Computed properties of MgSc3Ru6Ni2 (R3m)

MgSc3Ru6Ni2 was modelled from Sc2Ru3Ni (R-3m) by replacing 25% of the Sc by Y in an ordered pattern, then replacing Y by Mg.

Structure relaxed by r2SCAN in the program VASP. Relaxed separately: PBEsol (VASP), the machine-learned potential PET-OMat-S and SOGGA11 (VASP).

Computing times, on virtual CPUs of a shared Intel Xeon server
Method | k-points | One run
r2SCAN (VASP) | 7×7×7 | 3.6 min on 16 CPUs
PBEsol (VASP) | 7×7×7 | 1.9 min on 6 CPUs
SOGGA11 (VASP) | 7×7×7 | 2.4 min on 6 CPUs
PET-OMat-S | n/a | under 1 s on 1 CPU
One run is the wall time to compute the 12-atom cell from scratch, at fixed geometry with those k-points, plus any analysis of its bands, orbitals and charges, which differs between methods.

The properties listed below are for a state with no moment on Ni. SOGGA11 is a GGA of the Minnesota family, which keeps the gradient expansion to second order and was otherwise fitted to molecules. The density of states is a broadened average over interpolated bands, and can be 20% or more from the value at the Fermi level itself.

The crystal is trigonal (R3m). Its primitive cell in POSCAR format:
MgSc3Ru6Ni2
1.0
2.5368 4.3938 0
5.0736 0 0
-2.5368 1.4646 -8.287
Mg Sc Ni Ru
1 3 2 6
Direct
0.1879 0.6241 0.4362
0.6882 0.6235 0.9353
0.3101 0.3798 0.0697
0.8133 0.3734 0.5602
0.0002 0.9996 0.9995
0.5002 0.9996 0.4993
0.7497 0 0.7498
0.25 0.0001 0.2501
0.2502 0 0.7498
0.7499 0.0001 0.2501
0.2502 0.4995 0.7498
0.7499 0.5001 0.2501

Property | Method and value
Formation energy (eV/atom) | r2SCAN gives −0.330, PBEsol gives −0.288, PET-OMat-S gives −0.293, SOGGA11 gives −0.351
Volume per atom (Å³) | r2SCAN gives 15.39, PBEsol gives 15.10, PET-OMat-S gives 15.61, SOGGA11 gives 15.81
Bulk modulus (GPa) | PET-OMat-S gives 171
Density of states within 0.4 eV of E_F (states/eV per atom) | r2SCAN gives 0.78, PBEsol gives 0.85, SOGGA11 gives 0.89

It has no band gap in r2SCAN, and the states at the Fermi level are mainly Ru d.

At 0 K, PET-OMat-S finds no imaginary vibration in a supercell of 48 atoms.